Relaxed structures: SiC

A uniaxial stress strained SiC along [0001]. Positive strain is tensile. The atoms and the rest of the lattice relaxed, so that the only stress is the imposed one.

SiC (R3m), -1.6% uniaxial strain along [0001], relaxed in PBEsol:
{"group": "R3m", "cell": {"a": 3.084, "c": 81.758}, "sites": [["C", "3a", 0, 0, 0.0229], ["C", "3a", 0, 0, 0.1138], ["C", "3a", 0, 0, 0.2047], ["C", "3a", 0, 0, 0.2956], ["C", "3a", 0, 0, 0.4167], ["C", "3a", 0, 0, 0.4773], ["C", "3a", 0, 0, 0.5985], ["C", "3a", 0, 0, 0.6591], ["C", "3a", 0, 0, 0.7198], ["C", "3a", 0, 0, 0.8409], ["C", "3a", 0, 0, 0.9016], ["Si", "3a", 0, 0, 0.0909], ["Si", "3a", 0, 0, 0.1818], ["Si", "3a", 0, 0, 0.2727], ["Si", "3a", 0, 0, 0.3939], ["Si", "3a", 0, 0, 0.4545], ["Si", "3a", 0, 0, 0.5757], ["Si", "3a", 0, 0, 0.6363], ["Si", "3a", 0, 0, 0.6969], ["Si", "3a", 0, 0, 0.8181], ["Si", "3a", 0, 0, 0.8787], ["Si", "3a", 0, 0, 0.9999]]}

SiC (R3m), -0.8% uniaxial strain along [0001], relaxed in PBEsol:
{"group": "R3m", "cell": {"a": 3.081, "c": 82.422}, "sites": [["C", "3a", 0, 0, 0.0228], ["C", "3a", 0, 0, 0.1137], ["C", "3a", 0, 0, 0.2046], ["C", "3a", 0, 0, 0.2955], ["C", "3a", 0, 0, 0.4167], ["C", "3a", 0, 0, 0.4773], ["C", "3a", 0, 0, 0.5985], ["C", "3a", 0, 0, 0.6591], ["C", "3a", 0, 0, 0.7197], ["C", "3a", 0, 0, 0.8409], ["C", "3a", 0, 0, 0.9015], ["Si", "3a", 0, 0, 0.0909], ["Si", "3a", 0, 0, 0.1818], ["Si", "3a", 0, 0, 0.2727], ["Si", "3a", 0, 0, 0.3939], ["Si", "3a", 0, 0, 0.4545], ["Si", "3a", 0, 0, 0.5757], ["Si", "3a", 0, 0, 0.6363], ["Si", "3a", 0, 0, 0.6969], ["Si", "3a", 0, 0, 0.8181], ["Si", "3a", 0, 0, 0.8788], ["Si", "3a", 0, 0, 0]]}

SiC (R3m), +0.8% uniaxial strain along [0001], relaxed in PBEsol:
{"group": "R3m", "cell": {"a": 3.077, "c": 83.752}, "sites": [["C", "3a", 0, 0, 0.0985], ["C", "3a", 0, 0, 0.1591], ["C", "3a", 0, 0, 0.2803], ["C", "3a", 0, 0, 0.341], ["C", "3a", 0, 0, 0.4016], ["C", "3a", 0, 0, 0.5227], ["C", "3a", 0, 0, 0.5834], ["C", "3a", 0, 0, 0.7045], ["C", "3a", 0, 0, 0.7954], ["C", "3a", 0, 0, 0.8863], ["C", "3a", 0, 0, 0.9772], ["Si", "3a", 0, 0, 0.1212], ["Si", "3a", 0, 0, 0.1818], ["Si", "3a", 0, 0, 0.303], ["Si", "3a", 0, 0, 0.3636], ["Si", "3a", 0, 0, 0.4243], ["Si", "3a", 0, 0, 0.5454], ["Si", "3a", 0, 0, 0.6061], ["Si", "3a", 0, 0, 0.7273], ["Si", "3a", 0, 0, 0.8182], ["Si", "3a", 0, 0, 0.9091], ["Si", "3a", 0, 0, 0]]}

SiC (R3m), +1.6% uniaxial strain along [0001], relaxed in PBEsol:
{"group": "R3m", "cell": {"a": 3.075, "c": 84.417}, "sites": [["C", "3a", 0, 0, 0.0227], ["C", "3a", 0, 0, 0.1136], ["C", "3a", 0, 0, 0.2045], ["C", "3a", 0, 0, 0.2955], ["C", "3a", 0, 0, 0.4166], ["C", "3a", 0, 0, 0.4772], ["C", "3a", 0, 0, 0.5984], ["C", "3a", 0, 0, 0.659], ["C", "3a", 0, 0, 0.7197], ["C", "3a", 0, 0, 0.8408], ["C", "3a", 0, 0, 0.9015], ["Si", "3a", 0, 0, 0], ["Si", "3a", 0, 0, 0.0909], ["Si", "3a", 0, 0, 0.1819], ["Si", "3a", 0, 0, 0.2728], ["Si", "3a", 0, 0, 0.394], ["Si", "3a", 0, 0, 0.4546], ["Si", "3a", 0, 0, 0.5758], ["Si", "3a", 0, 0, 0.6364], ["Si", "3a", 0, 0, 0.697], ["Si", "3a", 0, 0, 0.8182], ["Si", "3a", 0, 0, 0.8788]]}

SiC (R3m), +1.6% uniaxial strain along [0001], other dimensions held, relaxed in PBEsol:
{"group": "R3m", "cell": {"a": 3.079, "c": 84.417}, "sites": [["C", "3a", 0, 0, 0.0227], ["C", "3a", 0, 0, 0.1137], ["C", "3a", 0, 0, 0.2046], ["C", "3a", 0, 0, 0.2955], ["C", "3a", 0, 0, 0.4166], ["C", "3a", 0, 0, 0.4772], ["C", "3a", 0, 0, 0.5984], ["C", "3a", 0, 0, 0.659], ["C", "3a", 0, 0, 0.7197], ["C", "3a", 0, 0, 0.8408], ["C", "3a", 0, 0, 0.9015], ["Si", "3a", 0, 0, 0], ["Si", "3a", 0, 0, 0.0909], ["Si", "3a", 0, 0, 0.1818], ["Si", "3a", 0, 0, 0.2727], ["Si", "3a", 0, 0, 0.394], ["Si", "3a", 0, 0, 0.4546], ["Si", "3a", 0, 0, 0.5758], ["Si", "3a", 0, 0, 0.6364], ["Si", "3a", 0, 0, 0.697], ["Si", "3a", 0, 0, 0.8182], ["Si", "3a", 0, 0, 0.8788]]}
